Crystal record: Ni8Mg3MnSn4 (Pm-3m)

This crystal was built from Ni2MnIn (Fm-3m) by replacing In by Sn, then replacing 75% of the Mn by Mg in an ordered pattern.

Method
We optimised the atoms and lattice with plane-wave PBE in VASP, keeping the symmetry. For comparison we relaxed it with the machine-learned potential SevenNet-0.

Computing times, on virtual CPUs of a shared server
Method | k-points | One run
PBE (VASP) | 5×5×5 | 3.4 min on 4 CPUs
SevenNet-0 | n/a | under 1 s on 1 CPU
One run is the wall time to compute the 16-atom cell from scratch, at fixed geometry with those k-points, plus any analysis of its bands, orbitals and charges, which differs between methods.

The density of states is a broadened average over interpolated bands, and can be 20% or more from the value at the Fermi level itself. The formation energy's elemental references include antiferromagnetic fcc Mn. The spins were started parallel, and another order may lie lower.

Properties
Property | PBE | SevenNet-0
Formation energy (eV/atom) | −0.257 | −0.259
Spin moment per atom (μB) | 0.23 | n/a
Volume per atom (Å³) | 14.54 | 14.43
Bulk modulus (GPa) | n/a | 129
Density of states within 0.4 eV of E_F (states/eV per atom) | 0.56 | n/a

It has no band gap in PBE.

Stability
At 0 K, SevenNet-0 finds it unstable, with imaginary vibration at the zone centre (down to 28i cm⁻¹).

Structure
The crystal is cubic (Pm-3m). Its primitive cell in extended XYZ format, in Å:
16
Lattice="-6.1496 0 0 0 0 -6.1496 0 -6.1496 0" pbc="T T T"
Mg -3.075 -3.075 -3.075
Mg -3.075 0 0
Mg 0 0 -3.075
Mn 0 -3.075 0
Ni -1.498 -1.577 -1.498
Ni -1.498 -4.572 -4.652
Ni -4.652 -4.572 -1.498
Ni -4.652 -1.577 -4.652
Ni -4.652 -4.572 -4.652
Ni -4.652 -1.577 -1.498
Ni -1.498 -1.577 -4.652
Ni -1.498 -4.572 -1.498
Sn 0 0 0
Sn 0 -3.075 -3.075
Sn -3.075 -3.075 0
Sn -3.075 0 -3.075